Magnetic moments of Ag2FeNiO4 (C2/c)

The starting structure is that of Li2MnFeO4 (C2/c), with Mn replaced by Ni, and Li replaced by Ag.

VASP relaxed the atoms and the lattice in PBE+U, with PBE PAW potentials (O, Fe_pv, Ni_pv, Ag), a 520 eV cutoff, Gaussian smearing of 0.05 eV, U = 5.3 eV on Fe d, U = 6.2 eV on Ni d and 4×4×5 k-points along the computed cell's own vectors. r2SCAN was run once at that geometry, with no U, from the same starting spins. The spins are collinear and spin–orbit coupling is left out, so no moment has an orbital part. An atom's moment is the part within a sphere round it, so the atoms' moments needn't add up to the cell's. In a test, such moments on V to Ni lay typically 0.2 to 0.4 μB from measured ordered moments. In a test, a search of spin orders like the one below ended with antiparallel spins for three in four known antiferromagnets, and with parallel ones for seven in eight ferromagnets.

Computing times, on virtual CPUs of a shared Intel Xeon server
Method | k-points | Work | Runs | Total CPU time
PBE+U (VASP) | 4×4×5 | 1 cell of 16 atoms, relaxed | 20 | 7.2 h
r2SCAN (VASP) | 4×4×5 | 1 cell of 16 atoms, fixed geometry | 1 | 54 min
A total includes any relaxation, mostly from another method's geometry, and further runs for band edges, spin states, other properties or references, whose cells and meshes can differ.

In a metal, r2SCAN tends to overstate moments. The PBE+U formation energy is against the pure elements, each relaxed by the same method but with no U on Fe or Ni. It includes the fitted corrections of Wang et al. (2021) that the Materials Project uses: −0.687 eV for each O, −2.256 eV for each Fe and −2.541 eV for each Ni. In a test on known compounds, such values lay typically 0.05 eV per atom from measured enthalpies, and over 0.18 in one case of ten. It doesn't show whether the crystal is stable against other compounds.

Property | Method and value
Net spin moment of the 16-atom cell | PBE+U gives 6.85 μB, r2SCAN gives 6.69 μB
Formation energy | PBE+U gives −0.885 eV/atom
Volume | PBE+U gives 11.53 Å³ per atom

In PBE+U the state given has antiparallel spins that don't cancel, and no gap or one of under 0.1 eV. Its spins started with sizes of 5 μB on Fe and 1 μB on Ni. The crystal was first relaxed from a start with parallel spins, and two other patterns of signs were then tried at that geometry. The lower lay 34 meV per atom of Fe or Ni below the first state, so it was relaxed in its turn and is the one given. The first had parallel spins, with a net moment of 12.00 μB for this cell. An order that wasn't tried may lie lower. The relaxation kept the symmetry of the atoms and their starting spins. Any distortions of under 0.02 Å were then averaged out.

The crystal is monoclinic, C2/c (No. 15), with a = 8.900 Å, b = 8.673 Å, c = 6.413 Å, β = 131.8°. These and the sites are of the conventional cell, and the computed one has 16 atoms.

Element | Site | Position | Spin moment in PBE+U (μB) | Spin moment in r2SCAN (μB)
O | 8f | 0.0195, 0.2327, 0.5590 | 0.11 | 0.08
O | 8f | 0.2985, 0.4927, 0.0577 | 0.18 | 0.20
Fe | 4a | 0, 0, 0 | 4.24 | 4.02
Ni | 4c | 1/4, 1/4, 0 | −1.73 | −1.52
Ag | 4d | 1/4, 3/4, 0 | 0.21 | 0.18
Ag | 4b | 0, 1/2, 0 | −0.02 | −0.02